Relaxed structures: NbW2Al

Superlattices of NbW2Al and NbMo2Al were built with (001) interfaces. Each has n planes of W and then n of Mo, and n was varied. Each stands free: its atoms and lattice relaxed, so the two kinds of layer share one in-plane lattice. The two pure crystals are given unstrained, in the same structure.

NbW2Al (P4/mmm), relaxed in PBEsol:
{"group": "P4/mmm", "cell": {"a": 4.304, "c": 3.415}, "sites": [["Al", "1a", 0, 0, 0], ["Nb", "1c", 0.5, 0.5, 0], ["W", "2e", 0, 0.5, 0.5]]}

NbW2Al (P4/mmm), relaxed in r2SCAN+SOC:
{"group": "P4/mmm", "cell": {"a": 4.308, "c": 3.469}, "sites": [["Al", "1a", 0, 0, 0], ["Nb", "1c", 0.5, 0.5, 0], ["W", "2e", 0, 0.5, 0.5]]}

NbW2Al (P4/mmm), relaxed in HSE06:
{"group": "P4/mmm", "cell": {"a": 4.267, "c": 3.515}, "sites": [["Al", "1a", 0, 0, 0], ["Nb", "1c", 0.5, 0.5, 0], ["W", "2e", 0, 0.5, 0.5]]}

NbMoWAl (P4/mmm), 1 + 1 superlattice, relaxed in PBEsol:
{"group": "P4/mmm", "cell": {"a": 4.316, "c": 6.752}, "sites": [["Al", "2g", 0, 0, 0.2487], ["Mo", "2f", 0, 0.5, 0], ["Nb", "2h", 0.5, 0.5, 0.2483], ["W", "2e", 0, 0.5, 0.5]]}

NbMoWAl (P4/mmm), 1 + 1 superlattice, relaxed in r2SCAN+SOC:
{"group": "P4/mmm", "cell": {"a": 4.325, "c": 6.851}, "sites": [["Al", "2g", 0, 0, 0.2495], ["Mo", "2f", 0, 0.5, 0], ["Nb", "2h", 0.5, 0.5, 0.2483], ["W", "2e", 0, 0.5, 0.5]]}

NbMoWAl (P4/mmm), 1 + 1 superlattice, relaxed in HSE06:
{"group": "P4/mmm", "cell": {"a": 4.293, "c": 6.892}, "sites": [["Al", "2g", 0, 0, 0.2489], ["Mo", "2f", 0, 0.5, 0], ["Nb", "2h", 0.5, 0.5, 0.2479], ["W", "2e", 0, 0.5, 0.5]]}

NbMoWAl (P4/mmm), 2 + 2 superlattice, relaxed in r2SCAN (doubtful: the k-mesh, or the interpolation on it, may be too coarse):
{"group": "P4/mmm", "cell": {"a": 4.303, "c": 13.842}, "sites": [["Al", "1a", 0, 0, 0], ["Al", "1b", 0, 0, 0.5], ["Al", "2g", 0, 0, 0.2491], ["Mo", "4i", 0, 0.5, 0.1242], ["Nb", "1c", 0.5, 0.5, 0], ["Nb", "1d", 0.5, 0.5, 0.5], ["Nb", "2h", 0.5, 0.5, 0.2481], ["W", "4i", 0, 0.5, 0.3743]]}

NbMoWAl (P4/mmm), 2 + 2 superlattice, relaxed in PBEsol (doubtful: the k-mesh, or the interpolation on it, may be too coarse):
{"group": "P4/mmm", "cell": {"a": 4.298, "c": 13.63}, "sites": [["Al", "1a", 0, 0, 0], ["Al", "1b", 0, 0, 0.5], ["Al", "2g", 0, 0, 0.2486], ["Mo", "4i", 0, 0.5, 0.1241], ["Nb", "1c", 0.5, 0.5, 0], ["Nb", "1d", 0.5, 0.5, 0.5], ["Nb", "2h", 0.5, 0.5, 0.248], ["W", "4i", 0, 0.5, 0.3741]]}

NbMoWAl (P4/mmm), 2 + 2 superlattice, relaxed in r2SCAN+SOC (doubtful: the k-mesh, or the interpolation on it, may be too coarse):
{"group": "P4/mmm", "cell": {"a": 4.308, "c": 13.818}, "sites": [["Al", "1a", 0, 0, 0], ["Al", "1b", 0, 0, 0.5], ["Al", "2g", 0, 0, 0.249], ["Mo", "4i", 0, 0.5, 0.1243], ["Nb", "1c", 0.5, 0.5, 0], ["Nb", "1d", 0.5, 0.5, 0.5], ["Nb", "2h", 0.5, 0.5, 0.248], ["W", "4i", 0, 0.5, 0.3743]]}

NbMoWAl (P4/mmm), 2 + 2 superlattice, relaxed in HSE06 (doubtful: the k-mesh, or the interpolation on it, may be too coarse):
{"group": "P4/mmm", "cell": {"a": 4.257, "c": 14.035}, "sites": [["Al", "1a", 0, 0, 0], ["Al", "1b", 0, 0, 0.5], ["Al", "2g", 0, 0, 0.2482], ["Mo", "4i", 0, 0.5, 0.1238], ["Nb", "1c", 0.5, 0.5, 0], ["Nb", "1d", 0.5, 0.5, 0.5], ["Nb", "2h", 0.5, 0.5, 0.2473], ["W", "4i", 0, 0.5, 0.3738]]}

NbMo2Al (P4/mmm), relaxed in r2SCAN:
{"group": "P4/mmm", "cell": {"a": 4.339, "c": 3.389}, "sites": [["Al", "1a", 0, 0, 0], ["Mo", "2e", 0, 0.5, 0.5], ["Nb", "1c", 0.5, 0.5, 0]]}

NbMo2Al (P4/mmm), relaxed in PBEsol:
{"group": "P4/mmm", "cell": {"a": 4.322, "c": 3.348}, "sites": [["Al", "1a", 0, 0, 0], ["Mo", "2e", 0, 0.5, 0.5], ["Nb", "1c", 0.5, 0.5, 0]]}

NbMo2Al (P4/mmm), relaxed in r2SCAN+SOC:
{"group": "P4/mmm", "cell": {"a": 4.339, "c": 3.389}, "sites": [["Al", "1a", 0, 0, 0], ["Mo", "2e", 0, 0.5, 0.5], ["Nb", "1c", 0.5, 0.5, 0]]}

NbMo2Al (P4/mmm), relaxed in HSE06:
{"group": "P4/mmm", "cell": {"a": 4.304, "c": 3.407}, "sites": [["Al", "1a", 0, 0, 0], ["Mo", "2e", 0, 0.5, 0.5], ["Nb", "1c", 0.5, 0.5, 0]]}
